Relaxed structures: Ba2LaAg3O6

In Ba2LaAg3O6, every Ag atom was replaced by Na, Cu or Au. Each began in the structure of Ba2LaAg3O6, and the atoms and the lattice relaxed within its symmetry.

Ba2LaCu3O6 (P4/mmm), relaxed in PBEsol (VASP):
{"group": "P4/mmm", "cell": {"a": 3.895, "c": 11.94}, "sites": [["Ba", "2h", 0.5, 0.5, 0.1927], ["Cu", "1a", 0, 0, 0], ["Cu", "2g", 0, 0, 0.3551], ["La", "1d", 0.5, 0.5, 0.5], ["O", "2g", 0, 0, 0.1496], ["O", "4i", 0, 0.5, 0.3683]]}

Ba2LaCu3O6 (P4/mmm), held on the lattice of Ba2LaAg3O6, spin-polarized, relaxed in PBEsol (VASP):
{"group": "P4/mmm", "cell": {"a": 4.093, "c": 12.346}, "sites": [["Ba", "2h", 0.5, 0.5, 0.2033], ["Cu", "1a", 0, 0, 0], ["Cu", "2g", 0, 0, 0.3675], ["La", "1d", 0.5, 0.5, 0.5], ["O", "2g", 0, 0, 0.1447], ["O", "4i", 0, 0.5, 0.3735]]}
